Relaxed structures: Fe6PtPdNi2

Biaxial strain was applied to Fe6PtPdNi2 in the (001) plane. Positive strain is tensile. Indices refer to the conventional cell of the ordered crystal (P4mm). The atoms and the rest of the lattice relaxed, so that the only stress is the imposed one.

Fe6PtPdNi2 (P4mm), -1.5% biaxial strain in the (001) plane, spin-polarized, relaxed in PBEsol:
{"group": "P4mm", "cell": {"a": 2.61, "c": 17.422}, "sites": [["Fe", "1a", 0, 0, 0.0852], ["Fe", "1a", 0, 0, 0.3034], ["Fe", "1a", 0, 0, 0.4943], ["Fe", "1a", 0, 0, 0.7137], ["Fe", "1a", 0, 0, 0.903], ["Fe", "1b", 0.5, 0.5, 0.9934], ["Ni", "1b", 0.5, 0.5, 0.3983], ["Ni", "1b", 0.5, 0.5, 0.8105], ["Pd", "1b", 0.5, 0.5, 0.1938], ["Pt", "1b", 0.5, 0.5, 0.6043]]}

Fe6PtPdNi2 (P4mm), -3% biaxial strain in the (001) plane, spin-polarized, relaxed in PBEsol:
{"group": "P4mm", "cell": {"a": 2.57, "c": 18.1}, "sites": [["Fe", "1a", 0, 0, 0.0942], ["Fe", "1a", 0, 0, 0.3075], ["Fe", "1a", 0, 0, 0.4945], ["Fe", "1a", 0, 0, 0.7086], ["Fe", "1a", 0, 0, 0.895], ["Fe", "1b", 0.5, 0.5, 0.9946], ["Ni", "1b", 0.5, 0.5, 0.4006], ["Ni", "1b", 0.5, 0.5, 0.8031], ["Pd", "1b", 0.5, 0.5, 0.2003], ["Pt", "1b", 0.5, 0.5, 0.6018]]}

Fe6PtPdNi2 (P4mm), -4.5% biaxial strain in the (001) plane, spin-polarized, relaxed in PBEsol:
{"group": "P4mm", "cell": {"a": 2.53, "c": 18.432}, "sites": [["Fe", "1a", 0, 0, 0.0951], ["Fe", "1a", 0, 0, 0.3079], ["Fe", "1a", 0, 0, 0.4946], ["Fe", "1a", 0, 0, 0.7079], ["Fe", "1a", 0, 0, 0.8943], ["Fe", "1b", 0.5, 0.5, 0.9948], ["Ni", "1b", 0.5, 0.5, 0.401], ["Ni", "1b", 0.5, 0.5, 0.8018], ["Pd", "1b", 0.5, 0.5, 0.2013], ["Pt", "1b", 0.5, 0.5, 0.6013]]}

Fe6PtPdNi2 (P4mm), -4.5% biaxial strain in the (001) plane, other dimensions held, spin-polarized, relaxed in PBEsol:
{"group": "P4mm", "cell": {"a": 2.53, "c": 17.077}, "sites": [["Fe", "1a", 0, 0, 0.0861], ["Fe", "1a", 0, 0, 0.3034], ["Fe", "1a", 0, 0, 0.4934], ["Fe", "1a", 0, 0, 0.7135], ["Fe", "1a", 0, 0, 0.9034], ["Fe", "1b", 0.5, 0.5, 0.9955], ["Ni", "1b", 0.5, 0.5, 0.3981], ["Ni", "1b", 0.5, 0.5, 0.8086], ["Pd", "1b", 0.5, 0.5, 0.1944], ["Pt", "1b", 0.5, 0.5, 0.6037]]}
